Relaxed structures: CuSn4

Films of CuSn4 with (110) faces were cut to different thicknesses. Each has the bulk's composition, and bare surfaces. The in-plane lattice was held at the bulk's, and all atoms relaxed.

The (110) surface of CuSn4 (Ccce), 5.7 Å film, relaxed in PBE (VASP):
10
Lattice="6.3966 0 0 0 6.7794 0 0 0 18.1024" pbc="T T F"
Sn 1.492 0.024 6.755
Sn 5.069 3.42 7.634
Sn 4.876 0.19 7.696
Cu 2.981 5.052 8.217
Sn 2.08 2.52 8.303
Sn 1.118 6.252 9.799
Cu 0.217 3.72 9.885
Sn 4.719 1.802 10.407
Sn 4.526 5.352 10.468
Sn 1.706 1.968 11.348

The (110) surface of CuSn4 (Ccce), 11.4 Å film, relaxed in PBE (VASP):
20
Lattice="6.3966 0 0 0 6.7794 0 0 0 23.7821" pbc="T T F"
Sn 1.393 0.223 6.718
Sn 4.794 0.231 7.541
Sn 5.076 3.439 7.782
Cu 2.957 5.112 7.951
Sn 1.912 2.703 8.413
Sn 0.847 5.88 9.483
Sn 4.346 1.738 10.436
Cu 6.343 3.535 10.374
Sn 4.209 5.406 10.413
Sn 1.391 1.413 11.371
Sn 1.807 4.28 12.411
Sn 5.249 3.955 13.346
Sn 5.386 0.287 13.369
Cu 3.252 2.159 13.408
Sn 2.352 6.592 14.299
Sn 1.287 2.991 15.37
Cu 0.241 0.582 15.831
Sn 4.519 2.254 16
Sn 4.801 5.462 16.241
Sn 1.805 5.47 17.064
